Relaxed structures: La3HfBi5

In La3HfBi5, one Hf atom in 4 was replaced by Nb or Ta. All runs used one cell of 36 atoms, in which the atoms and the lattice relaxed.

Nb substituting for Hf in La3HfBi5 (P63/mcm), 1 in 4, relaxed in r2SCAN:
{"group": "P-31m", "cell": {"a": 9.861, "c": 13.078}, "sites": [["Bi", "2c", "1/3", "2/3", 0], ["Bi", "2d", "1/3", "2/3", 0.5], ["Bi", "4h", "1/3", "2/3", 0.2492], ["Bi", "6k", 0, 0.2561, 0.3734], ["Bi", "6k", 0, 0.2573, 0.8786], ["Hf", "1b", 0, 0, 0.5], ["Hf", "2e", 0, 0, 0.2395], ["La", "6k", 0, 0.3799, 0.6248], ["La", "6k", 0, 0.381, 0.1255], ["Nb", "1a", 0, 0, 0]]}

Nb substituting for Hf in La3HfBi5 (P63/mcm), 1 in 4, relaxed in PBEsol:
{"group": "P-31m", "cell": {"a": 9.703, "c": 12.87}, "sites": [["Bi", "2c", "1/3", "2/3", 0], ["Bi", "2d", "1/3", "2/3", 0.5], ["Bi", "4h", "1/3", "2/3", 0.2493], ["Bi", "6k", 0, 0.2598, 0.3734], ["Bi", "6k", 0, 0.2611, 0.8786], ["Hf", "1b", 0, 0, 0.5], ["Hf", "2e", 0, 0, 0.2412], ["La", "6k", 0, 0.3811, 0.6251], ["La", "6k", 0, 0.3815, 0.1255], ["Nb", "1a", 0, 0, 0]]}

Nb substituting for Hf in La3HfBi5 (P63/mcm), 1 in 4, relaxed in HSE06:
{"group": "P-31m", "cell": {"a": 9.811, "c": 13.026}, "sites": [["Bi", "2c", "1/3", "2/3", 0], ["Bi", "2d", "1/3", "2/3", 0.5], ["Bi", "4h", "1/3", "2/3", 0.249], ["Bi", "6k", 0, 0.2572, 0.3731], ["Bi", "6k", 0, 0.2584, 0.8793], ["Hf", "1b", 0, 0, 0.5], ["Hf", "2e", 0, 0, 0.2382], ["La", "6k", 0, 0.3797, 0.6249], ["La", "6k", 0, 0.3809, 0.1256], ["Nb", "1a", 0, 0, 0]]}

Ta substituting for Hf in La3HfBi5 (P63/mcm), 1 in 4, relaxed in r2SCAN:
{"group": "P-31m", "cell": {"a": 9.861, "c": 13.074}, "sites": [["Bi", "2c", "1/3", "2/3", 0], ["Bi", "2d", "1/3", "2/3", 0.5], ["Bi", "4h", "1/3", "2/3", 0.2492], ["Bi", "6k", 0, 0.2559, 0.3733], ["Bi", "6k", 0, 0.2566, 0.8793], ["Hf", "1b", 0, 0, 0.5], ["Hf", "2e", 0, 0, 0.2395], ["La", "6k", 0, 0.3798, 0.6247], ["La", "6k", 0, 0.3812, 0.1255], ["Ta", "1a", 0, 0, 0]]}

Ta substituting for Hf in La3HfBi5 (P63/mcm), 1 in 4, relaxed in PBEsol:
{"group": "P-31m", "cell": {"a": 9.704, "c": 12.864}, "sites": [["Bi", "2c", "1/3", "2/3", 0], ["Bi", "2d", "1/3", "2/3", 0.5], ["Bi", "4h", "1/3", "2/3", 0.2493], ["Bi", "6k", 0, 0.2599, 0.3735], ["Bi", "6k", 0, 0.2605, 0.879], ["Hf", "1b", 0, 0, 0.5], ["Hf", "2e", 0, 0, 0.2412], ["La", "6k", 0, 0.3809, 0.625], ["La", "6k", 0, 0.3818, 0.1255], ["Ta", "1a", 0, 0, 0]]}

Ta substituting for Hf in La3HfBi5 (P63/mcm), 1 in 4, relaxed in HSE06:
{"group": "P-31m", "cell": {"a": 9.812, "c": 13.021}, "sites": [["Bi", "2c", "1/3", "2/3", 0], ["Bi", "2d", "1/3", "2/3", 0.5], ["Bi", "4h", "1/3", "2/3", 0.249], ["Bi", "6k", 0, 0.2573, 0.3732], ["Bi", "6k", 0, 0.2579, 0.8796], ["Hf", "1b", 0, 0, 0.5], ["Hf", "2e", 0, 0, 0.2387], ["La", "6k", 0, 0.3796, 0.6248], ["La", "6k", 0, 0.381, 0.1255], ["Ta", "1a", 0, 0, 0]]}
